Relaxed structures: CoPt2Ni2Si4

In CoPt2Ni2Si4, every Co atom was replaced by Mo, Ru or Ir. Each began in the structure of CoPt2Ni2Si4, and the atoms and the lattice relaxed within its symmetry.

MoPt2Ni2Si4 (P3m1), held on the lattice of CoPt2Ni2Si4, relaxed in PBE (GPAW):
{"group": "P3m1", "cell": {"a": 3.941, "c": 9.623}, "sites": [["Mo", "1a", 0, 0, 0.993], ["Ni", "1b", "1/3", "2/3", 0.3784], ["Ni", "1c", "2/3", "1/3", 0.6462], ["Pt", "1a", 0, 0, 0.2679], ["Pt", "1b", "1/3", "2/3", 0.1047], ["Si", "1a", 0, 0, 0.7333], ["Si", "1b", "1/3", "2/3", 0.6014], ["Si", "1c", "2/3", "1/3", 0.3881], ["Si", "1c", "2/3", "1/3", 0.8871]]}
